Orthorhombic NiSnH3 from first principles

This crystal was built from CoSnH3 (Cmcm; itself made from ZrCoH3 by substitution) by replacing Co by Ni.

VASP relaxed the cell in PBE+D3(BJ), with PBE PAW potentials (H, Ni, Sn_d), a 520 eV cutoff, Gaussian smearing of 0.1 eV.

Computing times, on virtual CPUs of a shared server
Method | k-points | One run
PBE+D3(BJ) (VASP) | 11×11×7 | 2.7 min on 2 CPUs
r2SCAN+rVV10 (VASP) | 11×11×7 | 8.4 min on 12 CPUs
One run is the wall time to compute the 10-atom cell from scratch, at fixed geometry with those k-points, plus any analysis of its bands, orbitals and charges, which differs between methods.

A machine-learned potential finds that this structure, once disturbed, distorts and gains at least 24 meV per atom. The density of states is a broadened average over interpolated bands, and can be 20% or more from the value at the Fermi level itself. The properties listed below are for a state with no moment on Ni.

The crystal is orthorhombic (Cmcm). Its primitive cell in extended XYZ format, in Å:
10
Lattice="0 -6.8964 -1.6532 0 6.8964 -1.6532 4.8995 0 0" pbc="T T T"
H 3.675 -0.792 -1.653
H 3.247 4.531 -1.653
H 4.102 4.531 -1.653
H 0.797 -4.531 -1.653
H 1.652 -4.531 -1.653
H 1.225 0.792 -1.653
Ni 3.675 6.134 -1.653
Ni 1.225 -6.134 -1.653
Sn 1.225 -1.387 -1.653
Sn 3.675 1.387 -1.653

In PBE+D3(BJ) it is unstable against its elements.

Property | PBE+D3(BJ)
Formation energy (eV/atom) | 0.120
Volume per atom (Å³) | 11.17
Density of states at E_F (states/eV per atom) | 0.14

It has no band gap in PBE+D3(BJ), and the states at the Fermi level are mainly Ni d.